Relaxed structures: Ba3Nb2TiO9

In Ba3Nb2TiO9, every Ba atom was replaced by Ca, Sr or Pb. Each began in the structure of Ba3Nb2TiO9, and the atoms and the lattice relaxed within its symmetry.

Ba3Nb2TiO9 (P-3m1), relaxed in GAM (VASP):
{"group": "P-3m1", "cell": {"a": 5.821, "c": 7.128}, "sites": [["Ba", "1a", 0, 0, 0], ["Ba", "2d", "1/3", "2/3", 0.3355], ["Nb", "2d", "1/3", "2/3", 0.828], ["O", "3e", 0, 0.5, 0], ["O", "6i", 0.1671, 0.3342, 0.6669], ["Ti", "1b", 0, 0, 0.5]]}

Ba3Nb2TiO9 (P-3m1), relaxed in HSE06 (our DFT code):
{"group": "P-3m1", "cell": {"a": 5.724, "c": 7.01}, "sites": [["Ba", "1a", 0, 0, 0], ["Ba", "2d", "1/3", "2/3", 0.3363], ["Nb", "2d", "1/3", "2/3", 0.8289], ["O", "3e", 0, 0.5, 0], ["O", "6i", 0.166, 0.3321, 0.6658], ["Ti", "1b", 0, 0, 0.5]]}

Ba3Nb2TiO9 (P-3m1), relaxed in HISS (our DFT code):
{"group": "P-3m1", "cell": {"a": 5.707, "c": 6.989}, "sites": [["Ba", "1a", 0, 0, 0], ["Ba", "2d", "1/3", "2/3", 0.3364], ["Nb", "2d", "1/3", "2/3", 0.829], ["O", "3e", 0, 0.5, 0], ["O", "6i", 0.166, 0.3321, 0.6658], ["Ti", "1b", 0, 0, 0.5]]}

Ca3Nb2TiO9 (P-3m1), unstable to distortion according to a learned potential, relaxed in PBEsol (our DFT code):
{"group": "P-3m1", "cell": {"a": 5.558, "c": 6.845}, "sites": [["Ca", "1a", 0, 0, 0], ["Ca", "2d", "1/3", "2/3", 0.3548], ["Nb", "2d", "1/3", "2/3", 0.8302], ["O", "3e", 0, 0.5, 0], ["O", "6i", 0.1657, 0.3314, 0.6627], ["Ti", "1b", 0, 0, 0.5]]}

Ca3Nb2TiO9 (P-3m1), unstable to distortion according to a learned potential, relaxed in GAM (VASP):
{"group": "P-3m1", "cell": {"a": 5.635, "c": 6.926}, "sites": [["Ca", "1a", 0, 0, 0], ["Ca", "2d", "1/3", "2/3", 0.3536], ["Nb", "2d", "1/3", "2/3", 0.8307], ["O", "3e", 0, 0.5, 0], ["O", "6i", 0.1664, 0.3328, 0.6638], ["Ti", "1b", 0, 0, 0.5]]}

Ca3Nb2TiO9 (P-3m1), unstable to distortion according to a learned potential, relaxed in HSE06 (our DFT code):
{"group": "P-3m1", "cell": {"a": 5.563, "c": 6.84}, "sites": [["Ca", "1a", 0, 0, 0], ["Ca", "2d", "1/3", "2/3", 0.3518], ["Nb", "2d", "1/3", "2/3", 0.8304], ["O", "3e", 0, 0.5, 0], ["O", "6i", 0.1657, 0.3313, 0.6632], ["Ti", "1b", 0, 0, 0.5]]}

Ca3Nb2TiO9 (P-3m1), unstable to distortion according to a learned potential, relaxed in HISS (our DFT code):
{"group": "P-3m1", "cell": {"a": 5.546, "c": 6.82}, "sites": [["Ca", "1a", 0, 0, 0], ["Ca", "2d", "1/3", "2/3", 0.3513], ["Nb", "2d", "1/3", "2/3", 0.8305], ["O", "3e", 0, 0.5, 0], ["O", "6i", 0.1656, 0.3313, 0.6632], ["Ti", "1b", 0, 0, 0.5]]}

Sr3Nb2TiO9 (P-3m1), relaxed in r2SCAN (our DFT code):
{"group": "P-3m1", "cell": {"a": 5.649, "c": 6.922}, "sites": [["Nb", "2d", "1/3", "2/3", 0.8283], ["O", "3e", 0, 0.5, 0], ["O", "6i", 0.1654, 0.3309, 0.6648], ["Sr", "1a", 0, 0, 0], ["Sr", "2d", "1/3", "2/3", 0.3384], ["Ti", "1b", 0, 0, 0.5]]}

Sr3Nb2TiO9 (P-3m1), relaxed in GAM (VASP):
{"group": "P-3m1", "cell": {"a": 5.712, "c": 6.995}, "sites": [["Nb", "2d", "1/3", "2/3", 0.8282], ["O", "3e", 0, 0.5, 0], ["O", "6i", 0.1662, 0.3324, 0.6657], ["Sr", "1a", 0, 0, 0], ["Sr", "2d", "1/3", "2/3", 0.3379], ["Ti", "1b", 0, 0, 0.5]]}

Sr3Nb2TiO9 (P-3m1), relaxed in HSE06 (our DFT code):
{"group": "P-3m1", "cell": {"a": 5.629, "c": 6.895}, "sites": [["Nb", "2d", "1/3", "2/3", 0.8289], ["O", "3e", 0, 0.5, 0], ["O", "6i", 0.1654, 0.3308, 0.6648], ["Sr", "1a", 0, 0, 0], ["Sr", "2d", "1/3", "2/3", 0.3389], ["Ti", "1b", 0, 0, 0.5]]}

Sr3Nb2TiO9 (P-3m1), relaxed in HISS (our DFT code):
{"group": "P-3m1", "cell": {"a": 5.61, "c": 6.872}, "sites": [["Nb", "2d", "1/3", "2/3", 0.829], ["O", "3e", 0, 0.5, 0], ["O", "6i", 0.1654, 0.3308, 0.6648], ["Sr", "1a", 0, 0, 0], ["Sr", "2d", "1/3", "2/3", 0.339], ["Ti", "1b", 0, 0, 0.5]]}

Pb3Nb2TiO9 (P-3m1), relaxed in PBEsol (our DFT code):
{"group": "P-3m1", "cell": {"a": 5.648, "c": 6.955}, "sites": [["Nb", "2d", "1/3", "2/3", 0.8314], ["O", "3e", 0, 0.5, 0], ["O", "6i", 0.1658, 0.3315, 0.6642], ["Pb", "1a", 0, 0, 0], ["Pb", "2d", "1/3", "2/3", 0.3487], ["Ti", "1b", 0, 0, 0.5]]}

Pb3Nb2TiO9 (P-3m1), relaxed in GAM (VASP):
{"group": "P-3m1", "cell": {"a": 5.758, "c": 7.063}, "sites": [["Nb", "2d", "1/3", "2/3", 0.8323], ["O", "3e", 0, 0.5, 0], ["O", "6i", 0.1667, 0.3334, 0.6656], ["Pb", "1a", 0, 0, 0], ["Pb", "2d", "1/3", "2/3", 0.3489], ["Ti", "1b", 0, 0, 0.5]]}

Pb3Nb2TiO9 (P-3m1), relaxed in HSE06 (our DFT code):
{"group": "P-3m1", "cell": {"a": 5.654, "c": 6.962}, "sites": [["Nb", "2d", "1/3", "2/3", 0.8331], ["O", "3e", 0, 0.5, 0], ["O", "6i", 0.1661, 0.3321, 0.6639], ["Pb", "1a", 0, 0, 0], ["Pb", "2d", "1/3", "2/3", 0.3523], ["Ti", "1b", 0, 0, 0.5]]}

Pb3Nb2TiO9 (P-3m1), relaxed in HISS (our DFT code):
{"group": "P-3m1", "cell": {"a": 5.633, "c": 6.944}, "sites": [["Nb", "2d", "1/3", "2/3", 0.8334], ["O", "3e", 0, 0.5, 0], ["O", "6i", 0.1662, 0.3323, 0.6636], ["Pb", "1a", 0, 0, 0], ["Pb", "2d", "1/3", "2/3", 0.3533], ["Ti", "1b", 0, 0, 0.5]]}

Pb3Nb2TiO9 (P-3m1), held on the lattice of Ba3Nb2TiO9, relaxed in r2SCAN (our DFT code):
{"group": "P-3m1", "cell": {"a": 5.751, "c": 7.044}, "sites": [["Nb", "2d", "1/3", "2/3", 0.8338], ["O", "3e", 0, 0.5, 0], ["O", "6i", 0.1667, 0.3334, 0.6642], ["Pb", "1a", 0, 0, 0], ["Pb", "2d", "1/3", "2/3", 0.3565], ["Ti", "1b", 0, 0, 0.5]]}

Pb3Nb2TiO9 (P-3m1), held on the lattice of Ba3Nb2TiO9, relaxed in PBEsol (our DFT code):
{"group": "P-3m1", "cell": {"a": 5.713, "c": 6.997}, "sites": [["Nb", "2d", "1/3", "2/3", 0.8328], ["O", "3e", 0, 0.5, 0], ["O", "6i", 0.1663, 0.3325, 0.6643], ["Pb", "1a", 0, 0, 0], ["Pb", "2d", "1/3", "2/3", 0.353], ["Ti", "1b", 0, 0, 0.5]]}

Pb3Nb2TiO9 (P-3m1), held on the lattice of Ba3Nb2TiO9, relaxed in GAM (VASP):
{"group": "P-3m1", "cell": {"a": 5.821, "c": 7.128}, "sites": [["Nb", "2d", "1/3", "2/3", 0.8337], ["O", "3e", 0, 0.5, 0], ["O", "6i", 0.1673, 0.3346, 0.6657], ["Pb", "1a", 0, 0, 0], ["Pb", "2d", "1/3", "2/3", 0.3534], ["Ti", "1b", 0, 0, 0.5]]}

Pb3Nb2TiO9 (P-3m1), held on the lattice of Ba3Nb2TiO9, relaxed in HSE06 (our DFT code):
{"group": "P-3m1", "cell": {"a": 5.724, "c": 7.01}, "sites": [["Nb", "2d", "1/3", "2/3", 0.8347], ["O", "3e", 0, 0.5, 0], ["O", "6i", 0.1666, 0.3332, 0.664], ["Pb", "1a", 0, 0, 0], ["Pb", "2d", "1/3", "2/3", 0.3575], ["Ti", "1b", 0, 0, 0.5]]}

Pb3Nb2TiO9 (P-3m1), held on the lattice of Ba3Nb2TiO9, relaxed in HISS (our DFT code):
{"group": "P-3m1", "cell": {"a": 5.708, "c": 6.989}, "sites": [["Nb", "2d", "1/3", "2/3", 0.8351], ["O", "3e", 0, 0.5, 0], ["O", "6i", 0.1667, 0.3335, 0.6637], ["Pb", "1a", 0, 0, 0], ["Pb", "2d", "1/3", "2/3", 0.3586], ["Ti", "1b", 0, 0, 0.5]]}
